Crystal record: Ca2V2Ni11Pd (I4/mmm)

This crystal was derived from CaTaPd6 (P4/mmm) by replacing 91.7% of the Pd by Ni in an ordered pattern, then replacing Ta by V.

Structure relaxed by r2SCAN in the program VASP. Also run on that structure: BEEF-vdW (VASP). Relaxed separately: PBEsol (VASP) and the machine-learned potential SevenNet-0.

Computing times, on virtual CPUs of a shared AMD EPYC server
Method | k-points | One run
r2SCAN (VASP) | 6×6×6 | 3 min on 12 CPUs
PBEsol (VASP) | 6×6×6 | 1.9 min on 6 CPUs
BEEF-vdW (VASP) | 6×6×6 | 5.9 min on 2 CPUs
SevenNet-0 | n/a | under 1 s on 1 CPU
One run is the wall time to compute the 16-atom cell from scratch, at fixed geometry with those k-points, plus any analysis of its bands, orbitals and charges, which differs between methods.

The properties listed below are for a state with no moment on Ni. BEEF-vdW is a GGA with nonlocal correlation for dispersion forces, fitted with surface chemistry in mind. The density of states is a broadened average over interpolated bands, and can be 20% or more from the value at the Fermi level itself.

data_Ca2V2Ni11Pd
_symmetry_space_group_name_H-M 'I4/mmm'
_symmetry_Int_Tables_number 139
_cell_length_a 5.25
_cell_length_b 5.25
_cell_length_c 14.622
_cell_angle_alpha 90
_cell_angle_beta 90
_cell_angle_gamma 90
loop_
_atom_site_label
_atom_site_fract_x
_atom_site_fract_y
_atom_site_fract_z
Ca1 0 0.5 0.25
Ni1 0 0 0.25
Ni2 0 0 0.5
Pd1 0 0 0
Ni3 0.2567 0.2567 0.1124
V1 0 0.5 0

At 0 K, SevenNet-0 finds a vibration that is very soft or unstable.

Property | Method and value
Formation energy (eV/atom) | r2SCAN gives −0.005, PBEsol gives −0.063, SevenNet-0 gives −0.052
Volume per atom (Å³) | r2SCAN gives 12.60, PBEsol gives 12.36, SevenNet-0 gives 12.94
Bulk modulus (GPa) | SevenNet-0 gives 132
Density of states within 0.4 eV of E_F (states/eV per atom) | r2SCAN gives 0.84, PBEsol gives 0.90, BEEF-vdW gives 0.91

It has no band gap in r2SCAN, and the states at the Fermi level are mainly Ni d.